Relaxed structures: Pb3ZrTi2O9

Biaxial strain was applied to Pb3ZrTi2O9 in the (001) plane. Positive strain is tensile. The atoms and the rest of the lattice relaxed, so that the only stress is the imposed one.

Pb3ZrTi2O9 (P4mm), -2% biaxial strain in the (001) plane, relaxed in PBEsol (VASP):
{"group": "P4mm", "cell": {"a": 3.874, "c": 13.231}, "sites": [["O", "1b", 0.5, 0.5, 0.3214], ["O", "1b", 0.5, 0.5, 0.6806], ["O", "1b", 0.5, 0.5, 0.9999], ["O", "2c", 0, 0.5, 0.1603], ["O", "2c", 0, 0.5, 0.4854], ["O", "2c", 0, 0.5, 0.8396], ["Pb", "1a", 0, 0, 0.0419], ["Pb", "1a", 0, 0, 0.3645], ["Pb", "1a", 0, 0, 0.7235], ["Ti", "1b", 0.5, 0.5, 0.1885], ["Ti", "1b", 0.5, 0.5, 0.8665], ["Zr", "1b", 0.5, 0.5, 0.5327]]}

Pb3ZrTi2O9 (P4mm), -1% biaxial strain in the (001) plane, relaxed in PBEsol (VASP):
{"group": "P4mm", "cell": {"a": 3.914, "c": 12.866}, "sites": [["O", "1b", 0.5, 0.5, 0.0021], ["O", "1b", 0.5, 0.5, 0.3241], ["O", "1b", 0.5, 0.5, 0.6827], ["O", "2c", 0, 0.5, 0.1617], ["O", "2c", 0, 0.5, 0.486], ["O", "2c", 0, 0.5, 0.8405], ["Pb", "1a", 0, 0, 0.0402], ["Pb", "1a", 0, 0, 0.3619], ["Pb", "1a", 0, 0, 0.7218], ["Ti", "1b", 0.5, 0.5, 0.187], ["Ti", "1b", 0.5, 0.5, 0.8642], ["Zr", "1b", 0.5, 0.5, 0.53]]}

Pb3ZrTi2O9 (P4mm), +1% biaxial strain in the (001) plane, relaxed in PBEsol (VASP):
{"group": "P4mm", "cell": {"a": 3.993, "c": 12.386}, "sites": [["O", "1b", 0.5, 0.5, 0.0049], ["O", "1b", 0.5, 0.5, 0.3275], ["O", "1b", 0.5, 0.5, 0.6844], ["O", "2c", 0, 0.5, 0.1637], ["O", "2c", 0, 0.5, 0.4875], ["O", "2c", 0, 0.5, 0.8416], ["Pb", "1a", 0, 0, 0.0387], ["Pb", "1a", 0, 0, 0.3594], ["Pb", "1a", 0, 0, 0.7201], ["Ti", "1b", 0.5, 0.5, 0.1844], ["Ti", "1b", 0.5, 0.5, 0.8606], ["Zr", "1b", 0.5, 0.5, 0.5248]]}

Pb3ZrTi2O9 (P4mm), +2% biaxial strain in the (001) plane, relaxed in PBEsol (VASP):
{"group": "P4mm", "cell": {"a": 4.032, "c": 12.226}, "sites": [["O", "1b", 0.5, 0.5, 0.0056], ["O", "1b", 0.5, 0.5, 0.3284], ["O", "1b", 0.5, 0.5, 0.6847], ["O", "2c", 0, 0.5, 0.1642], ["O", "2c", 0, 0.5, 0.4883], ["O", "2c", 0, 0.5, 0.8419], ["Pb", "1a", 0, 0, 0.0387], ["Pb", "1a", 0, 0, 0.3592], ["Pb", "1a", 0, 0, 0.72], ["Ti", "1b", 0.5, 0.5, 0.1832], ["Ti", "1b", 0.5, 0.5, 0.8591], ["Zr", "1b", 0.5, 0.5, 0.5227]]}

Pb3ZrTi2O9 (P4mm), +2% biaxial strain in the (001) plane, other dimensions held, relaxed in PBEsol (VASP):
{"group": "P4mm", "cell": {"a": 4.032, "c": 12.593}, "sites": [["O", "1b", 0.5, 0.5, 0.0021], ["O", "1b", 0.5, 0.5, 0.3247], ["O", "1b", 0.5, 0.5, 0.6816], ["O", "2c", 0, 0.5, 0.1623], ["O", "2c", 0, 0.5, 0.4873], ["O", "2c", 0, 0.5, 0.8406], ["Pb", "1a", 0, 0, 0.0421], ["Pb", "1a", 0, 0, 0.3639], ["Pb", "1a", 0, 0, 0.7237], ["Ti", "1b", 0.5, 0.5, 0.1847], ["Ti", "1b", 0.5, 0.5, 0.8613], ["Zr", "1b", 0.5, 0.5, 0.5258]]}
